Relaxed structures: LaAl2Ge2

The outermost plane of La on both faces of a (11-20) film of LaAl2Ge2 was replaced by Mg, Sr or Y. The film has 20 atoms in its cell. They relaxed, at the in-plane lattice that an earlier step gave it.

A (11-20) film of LaAl2Ge2, about 8 Å thick, relaxed in PBEsol (VASP):
20
Lattice="6.9353 0 0 0 7.4311 0 0 0 19.3971" pbc="T T F"
Ge 5.036 1.363 6.324
Ge 1.899 6.069 6.324
Al 2.577 1.066 6.726
La 0 3.716 6.654
Al 4.358 6.365 6.726
La 0 0 8.512
Al 4.445 2.445 8.574
Al 2.49 4.986 8.574
Ge 1.827 2.513 8.694
Ge 5.108 4.918 8.694
Ge 5.108 1.203 10.703
Ge 1.827 6.228 10.703
Al 2.49 1.271 10.824
Al 4.445 6.16 10.824
La 0 3.716 10.885
La 0 0 12.743
Al 4.358 2.65 12.671
Al 2.577 4.781 12.671
Ge 1.899 2.353 13.073
Ge 5.036 5.078 13.073

A (11-20) film of LaAl2Ge2, about 8 Å thick, with Mg for the outermost La, relaxed in PBEsol (VASP):
20
Lattice="6.9353 0 0 0 7.4311 0 0 0 19.7836" pbc="T T F"
Ge 5.079 1.369 6.54
Ge 1.857 6.062 6.54
Al 2.625 1.075 6.953
Al 4.311 6.356 6.953
Mg 0 3.716 7.148
La 0 0 8.694
Al 4.419 2.454 8.783
Al 2.516 4.977 8.783
Ge 1.794 2.515 8.862
Ge 5.141 4.916 8.862
Ge 5.141 1.201 10.922
Ge 1.794 6.231 10.922
Al 2.516 1.262 11
Al 4.419 6.169 11
La 0 3.716 11.09
Mg 0 0 12.636
Al 4.311 2.64 12.831
Al 2.625 4.791 12.831
Ge 1.857 2.347 13.244
Ge 5.079 5.084 13.244

A (11-20) film of LaAl2Ge2, about 8 Å thick, with Sr for the outermost La, relaxed in PBEsol (VASP):
20
Lattice="6.9353 0 0 0 7.4311 0 0 0 19.7836" pbc="T T F"
Ge 5.042 1.307 6.546
Ge 1.893 6.124 6.546
Sr 0 3.716 6.646
Al 2.617 1.07 6.974
Al 4.319 6.361 6.974
La 0 0 8.705
Al 4.422 2.45 8.793
Al 2.513 4.981 8.793
Ge 1.801 2.519 8.878
Ge 5.134 4.912 8.878
Ge 5.134 1.197 10.905
Ge 1.801 6.234 10.905
Al 2.513 1.265 10.991
Al 4.422 6.166 10.991
La 0 3.716 11.079
Al 4.319 2.646 12.81
Al 2.617 4.785 12.81
Sr 0 0 13.138
Ge 1.893 2.409 13.237
Ge 5.042 5.022 13.237

A (11-20) film of LaAl2Ge2, about 8 Å thick, with Y for the outermost La, relaxed in PBEsol (VASP):
20
Lattice="6.9353 0 0 0 7.4311 0 0 0 19.7836" pbc="T T F"
Ge 5.048 1.417 6.516
Ge 1.888 6.014 6.516
Al 2.573 1.062 6.896
Al 4.363 6.369 6.896
Y 0 3.716 7.074
La 0 0 8.69
Al 4.446 2.46 8.769
Al 2.49 4.971 8.769
Ge 1.832 2.5 8.887
Ge 5.104 4.931 8.887
Ge 5.104 1.215 10.897
Ge 1.832 6.216 10.897
Al 2.49 1.255 11.015
Al 4.446 6.176 11.015
La 0 3.716 11.094
Y 0 0 12.709
Al 4.363 2.653 12.888
Al 2.573 4.778 12.888
Ge 1.888 2.299 13.268
Ge 5.048 5.132 13.268
